Crystal record: Sr3MnO4F (Cc)

The starting structure is that of Sr3AlO4F (I4/mcm), with Al replaced by Mn.

Method
VASP relaxed the atoms and the lattice in PBE+U, with PBE PAW potentials (O, F, Mn_pv, Sr_sv), a 520 eV cutoff, Gaussian smearing of 0.05 eV, U = 3.9 eV on Mn d and 5×5×5 k-points along the computed cell's own vectors. r2SCAN was run once at that geometry, with no U, from the same starting spins. The spins are collinear and spin–orbit coupling is left out, so no moment has an orbital part. An atom's moment is the part within a sphere round it, so the atoms' moments needn't add up to the cell's. In a test, such moments on V to Ni lay typically 0.2 to 0.4 μB from measured ordered moments. In a test, a search of spin orders like the one below ended with antiparallel spins for three in four known antiferromagnets, and with parallel ones for seven in eight ferromagnets.

Computing times, on virtual CPUs of a shared Intel Xeon server
Method | k-points | Work | Runs | Total CPU time
PBE+U (VASP) | 5×5×5 | 1 cell of 18 atoms, relaxed | 23 | 38 h
r2SCAN (VASP) | 5×5×5 | 1 cell of 18 atoms, fixed geometry | 1 | 5.8 h
A total includes any relaxation, mostly from another method's geometry, and further runs for band edges, spin states, other properties or references, whose cells and meshes can differ.

The PBE+U formation energy is against the pure elements, each relaxed by the same method but with no U on Mn. It includes the fitted corrections of Wang et al. (2021) that the Materials Project uses: −0.687 eV for each O, −0.462 eV for each F and −1.668 eV for each Mn. In a test on known compounds, such values lay typically 0.05 eV per atom from measured enthalpies, and over 0.18 in one case of ten. It doesn't show whether the crystal is stable against other compounds.

Structure
The crystal is monoclinic (Cc). Its 18-atom cell in extended XYZ format, in Å:
18
Lattice="-3.4446 3.3798 5.8532 3.4446 -3.4586 5.899 3.4446 3.4586 -5.899" pbc="T T T"
O -0.889 2.299 1.636
O 2.711 -1.256 4.214
O 4.261 1.125 4.193
O 2.63 1.165 -1.683
O 0.735 2.163 4.191
O 0.89 2.259 7.512
O 2.648 1.133 1.634
O 0.798 4.552 1.611
F 3.447 3.413 0.074
F 3.444 3.452 -5.802
Mn 0.056 3.386 2.906
Mn 3.389 -0.034 2.929
Sr -1.187 2.227 5.874
Sr 1.189 2.266 -0.002
Sr 2.259 1.092 5.825
Sr 4.632 1.132 -0.051
Sr 3.263 3.422 -3.044
Sr 0.183 -0.076 8.731

Spin moments in μB, in the same order of atoms:
PBE+U: 0.02 0.01 0.02 0.02 0.01 0.02 0.01 0.01 0.00 0.00 3.71 3.71 0.01 0.01 0.01 0.01 0.00 0.00
r2SCAN: 0.05 0.05 0.05 0.05 0.05 0.05 0.05 0.05 0.00 0.00 3.53 3.53 0.01 0.01 0.01 0.01 0.00 0.00

Results
Net spin moment of the 18-atom cell: PBE+U gives 8.00 μB, r2SCAN gives 7.99 μB
Formation energy: PBE+U gives −2.953 eV/atom
Volume: PBE+U gives 15.38 Å³ per atom

In PBE+U the state given has parallel spins, and a gap at the computed k-points. Its spins started with sizes of 5 μB on Mn. The crystal was first relaxed from a start with parallel spins, and one other pattern of signs was then tried at that geometry. The first state was taken further. The other had antiparallel spins that cancel, and lay 20 meV per atom of Mn above it. An order that wasn't tried may lie lower. While the symmetry was kept, the lowest of these states had partly filled d levels and no gap. So it was relaxed again with no symmetry, which lets the d orbitals fill otherwise. That lowered it by 46 meV per atom, and gave the structure and values here. The orders weren't compared again. Any distortions of under 0.02 Å were then averaged out. The crystal started in the space group I4/mcm and ended in Cc. That change may belong to this one state at 0 K, and need not be seen in a sample.